Relaxed structures: CaAu2AgAl2

Films of CaAu2AgAl2 with (11-20) faces were cut to different thicknesses. Each has the bulk's composition, and bare surfaces. The in-plane lattice was held at the bulk's, and all atoms relaxed.

CaAu2AgAl2 (P-3m1), relaxed in PBEsol:
{"group": "P-3m1", "cell": {"a": 4.43, "c": 6.728}, "sites": [["Ag", "1b", 0, 0, 0.5], ["Al", "2d", "1/3", "2/3", 0.6815], ["Au", "2d", "1/3", "2/3", 0.2769], ["Ca", "1a", 0, 0, 0]]}

The (11-20) surface of CaAu2AgAl2 (P-3m1), 4.4 Å film, relaxed in r2SCAN:
12
Lattice="7.0165 0 0 0 7.6486 0 0 0 15.215" pbc="T T F"
Ag 3.508 3.824 6.267
Al 2.453 1.187 6.481
Al 4.564 6.462 6.481
Au 5.038 1.343 6.587
Au 1.979 6.305 6.587
Ca 0 3.824 6.759
Ca 0 0 8.456
Au 1.979 2.481 8.628
Au 5.038 5.168 8.628
Al 4.564 2.638 8.734
Al 2.453 5.011 8.734
Ag 3.508 0 8.948

The (11-20) surface of CaAu2AgAl2 (P-3m1), 4.4 Å film, relaxed in PBEsol:
12
Lattice="6.7275 0 0 0 7.6729 0 0 0 15.215" pbc="T T F"
Ag 3.364 3.836 6.318
Al 2.307 1.229 6.494
Al 4.42 6.443 6.494
Au 4.879 1.307 6.558
Au 1.848 6.366 6.558
Ca 0 3.836 6.67
Ca 0 0 8.545
Au 1.848 2.53 8.657
Al 4.42 2.607 8.721
Al 2.307 5.066 8.721
Au 4.879 5.143 8.657
Ag 3.364 0 8.897

The (11-20) surface of CaAu2AgAl2 (P-3m1), 6.6 Å film, relaxed in r2SCAN:
18
Lattice="7.0165 0 0 0 7.6486 0 0 0 17.43" pbc="T T F"
Ag 3.508 3.824 6.424
Al 2.483 1.235 6.485
Al 4.533 6.414 6.485
Au 5.085 1.3 6.559
Au 1.932 6.349 6.559
Ca 0 3.824 6.666
Ca 0 0 8.715
Ag 3.508 0 8.715
Au 1.991 2.491 8.715
Al 4.697 2.602 8.715
Al 2.32 5.047 8.715
Au 5.026 5.157 8.715
Ca 0 3.824 10.764
Al 2.483 1.235 10.945
Au 5.085 1.3 10.871
Au 1.932 6.349 10.871
Al 4.533 6.414 10.945
Ag 3.508 3.824 11.006

The (11-20) surface of CaAu2AgAl2 (P-3m1), 6.6 Å film, relaxed in PBEsol:
18
Lattice="6.7275 0 0 0 7.6729 0 0 0 17.43" pbc="T T F"
Al 2.329 1.245 6.476
Au 4.911 1.295 6.538
Ag 3.364 3.836 6.462
Au 1.816 6.378 6.538
Al 4.398 6.428 6.476
Ca 0 3.836 6.554
Ca 0 0 8.715
Ag 3.364 0 8.715
Au 1.853 2.517 8.715
Al 4.556 2.584 8.715
Al 2.172 5.089 8.715
Au 4.875 5.156 8.715
Au 4.911 1.295 10.892
Ca 0 3.836 10.876
Au 1.816 6.378 10.892
Al 2.329 1.245 10.954
Ag 3.364 3.836 10.968
Al 4.398 6.428 10.954

The (11-20) surface of CaAu2AgAl2 (P-3m1), 8.9 Å film, relaxed in r2SCAN:
24
Lattice="7.0165 0 0 0 7.6486 0 0 0 19.6449" pbc="T T F"
Al 2.509 1.214 6.517
Ag 3.508 3.824 6.461
Al 4.507 6.434 6.517
Au 5.069 1.294 6.567
Ca 0 3.824 6.642
Au 1.947 6.355 6.567
Ca 0 0 8.657
Au 1.957 2.514 8.682
Al 4.752 2.565 8.711
Al 2.264 5.083 8.711
Au 5.06 5.135 8.682
Ag 3.508 0 8.865
Ag 3.508 3.824 10.78
Al 2.264 1.259 10.934
Al 4.752 6.39 10.934
Au 5.06 1.311 10.963
Ca 0 3.824 10.988
Au 1.957 6.338 10.963
Ca 0 0 13.003
Au 1.947 2.53 13.078
Al 4.507 2.61 13.128
Al 2.509 5.039 13.128
Au 5.069 5.118 13.078
Ag 3.508 0 13.184

The (11-20) surface of CaAu2AgAl2 (P-3m1), 8.9 Å film, relaxed in PBEsol:
24
Lattice="6.7275 0 0 0 7.6729 0 0 0 19.6449" pbc="T T F"
Al 2.326 1.238 6.498
Au 4.879 1.293 6.535
Ca 0 3.836 6.531
Ag 3.364 3.836 6.486
Au 1.848 6.38 6.535
Al 4.402 6.435 6.498
Ca 0 0 8.641
Au 1.825 2.53 8.695
Al 4.587 2.568 8.7
Al 2.14 5.105 8.7
Au 4.902 5.143 8.695
Ag 3.364 0 8.835
Ag 3.364 3.836 10.81
Al 2.14 1.269 10.945
Au 4.902 1.307 10.95
Au 1.825 6.366 10.95
Al 4.587 6.404 10.945
Ca 0 3.836 11.004
Ca 0 0 13.114
Au 1.848 2.543 13.11
Al 4.402 2.598 13.147
Al 2.326 5.075 13.147
Au 4.879 5.13 13.11
Ag 3.364 0 13.159

The (11-20) surface of CaAu2AgAl2 (P-3m1), 11.1 Å film, relaxed in r2SCAN:
30
Lattice="7.0165 0 0 0 7.6486 0 0 0 21.8599" pbc="T T F"
Al 2.505 1.245 6.504
Ag 3.508 3.824 6.472
Al 4.511 6.403 6.504
Au 5.07 1.269 6.563
Ca 0 3.824 6.644
Au 1.946 6.38 6.563
Ca 0 0 8.639
Au 1.981 2.534 8.7
Al 4.726 2.56 8.717
Al 2.29 5.089 8.717
Au 5.036 5.114 8.7
Ag 3.508 0 8.878
Al 2.195 1.285 10.93
Au 5.081 1.292 10.93
Ca 0 3.824 10.93
Ag 3.508 3.824 10.93
Au 1.935 6.357 10.93
Al 4.821 6.364 10.93
Ag 3.508 0 12.981
Al 4.726 2.56 13.143
Al 2.29 5.089 13.143
Ca 0 0 13.221
Au 1.981 2.534 13.16
Au 5.036 5.114 13.16
Ca 0 3.824 15.216
Au 5.07 1.269 15.297
Au 1.946 6.38 15.297
Al 2.505 1.245 15.356
Ag 3.508 3.824 15.388
Al 4.511 6.403 15.356

The (11-20) surface of CaAu2AgAl2 (P-3m1), 11.1 Å film, relaxed in PBEsol:
30
Lattice="6.7275 0 0 0 7.6729 0 0 0 21.8599" pbc="T T F"
Al 2.343 1.249 6.479
Au 4.89 1.281 6.525
Ca 0 3.836 6.535
Ag 3.364 3.836 6.488
Au 1.837 6.392 6.525
Al 4.384 6.424 6.479
Ca 0 0 8.617
Au 1.85 2.543 8.703
Al 4.569 2.564 8.702
Al 2.159 5.109 8.702
Au 4.878 5.13 8.703
Ag 3.364 0 8.844
Al 2.083 1.279 10.93
Au 4.892 1.299 10.93
Ca 0 3.836 10.93
Ag 3.364 3.836 10.93
Au 1.836 6.374 10.93
Al 4.644 6.394 10.93
Ag 3.364 0 13.016
Ca 0 0 13.243
Au 1.85 2.543 13.157
Al 4.569 2.564 13.158
Al 2.159 5.109 13.158
Au 4.878 5.13 13.157
Au 4.89 1.281 15.335
Ca 0 3.836 15.325
Au 1.837 6.392 15.335
Al 2.343 1.249 15.381
Ag 3.364 3.836 15.372
Al 4.384 6.424 15.381
